Crystal record: NaSbV2O6 (P4mm)

The starting structure is that of NaBiTi2O6 (Cmm2), with Ti replaced by V, and Bi replaced by Sb.

VASP relaxed the atoms and the lattice in PBE+U, with PBE PAW potentials (O, Na_pv, V_pv, Sb), a 520 eV cutoff, Gaussian smearing of 0.05 eV, U = 3.25 eV on V d and 4×4×3 k-points along the computed cell's own vectors. r2SCAN was run once at that geometry, with no U, from the same starting spins. The spins are collinear and spin–orbit coupling is left out, so no moment has an orbital part. An atom's moment is the part within a sphere round it, so the atoms' moments needn't add up to the cell's. In a test, such moments on V to Ni lay typically 0.2 to 0.4 μB from measured ordered moments. In a test, a search of spin orders like the one below ended with antiparallel spins for three in four known antiferromagnets, and with parallel ones for seven in eight ferromagnets.

Computing times, on virtual CPUs of a shared Intel Xeon server
Method | k-points | Work | Runs | Total CPU time
PBE+U (VASP) | 4×4×3 | 1 cell of 20 atoms, relaxed | 8 | 59 min
r2SCAN (VASP) | 4×4×3 | 1 cell of 20 atoms, fixed geometry | 1 | 21 min
A total includes any relaxation, mostly from another method's geometry, and further runs for band edges, spin states, other properties or references, whose cells and meshes can differ.

The PBE+U formation energy is against the pure elements, each relaxed by the same method but with no U on V. It includes the fitted corrections of Wang et al. (2021) that the Materials Project uses: −0.687 eV for each O and −1.700 eV for each V. In a test on known compounds, such values lay typically 0.05 eV per atom from measured enthalpies, and over 0.18 in one case of ten. It doesn't show whether the crystal is stable against other compounds.

The crystal is tetragonal (P4mm). Its 20-atom cell in extended XYZ format, in Å:
20
Lattice="3.775 -3.775 0 3.775 3.775 0 0 0 9.647" pbc="T T T"
O 1.887 1.887 2.925
O 1.887 -1.887 2.925
O 5.592 0 0.43
O 1.958 0 0.43
O 3.775 1.817 0.43
O 3.775 -1.817 0.43
O 1.887 1.887 7.749
O 1.887 -1.887 7.749
O 5.592 0 5.253
O 1.958 0 5.253
O 3.775 1.817 5.253
O 3.775 -1.817 5.253
Na 0 0 1.883
Na 0 0 6.706
V 1.887 1.887 4.599
V 1.887 -1.887 4.599
V 1.887 1.887 9.423
V 1.887 -1.887 9.423
Sb 3.775 0 1.512
Sb 3.775 0 6.336

Spin moments in μB, in the same order of atoms:
PBE+U: −0.09 0.09 0.00 0.00 0.00 0.00 0.09 −0.09 0.00 0.00 0.00 0.00 0.00 0.00 1.05 −1.05 −1.05 1.05 0.00 0.00
r2SCAN: −0.11 0.11 0.00 0.00 0.00 0.00 0.11 −0.11 0.00 0.00 0.00 0.00 0.00 0.00 1.02 −1.02 −1.02 1.02 0.00 0.00

Net spin moment of the 20-atom cell: PBE+U gives 0.00 μB, r2SCAN gives 0.00 μB
Formation energy: PBE+U gives −2.267 eV/atom
Volume: PBE+U gives 13.75 Å³ per atom

In PBE+U the state given has antiparallel spins that cancel, and a gap at the computed k-points. Its spins started with sizes of 3 μB on V. The cell was doubled to hold this order. The crystal was first relaxed from a start with parallel spins, and two other patterns of signs were then tried at that geometry. The lower lay 5 meV per atom of V below the first state, so it was relaxed in its turn and is the one given. The first had parallel spins, with a net moment of 4.00 μB for this cell. So small a difference leaves the true order open. The relaxation kept the symmetry of the atoms and their starting spins. Any distortions of under 0.02 Å were then averaged out. The crystal started in the space group Cmm2 and ended in P4mm. That change may belong to this one state at 0 K, and need not be seen in a sample.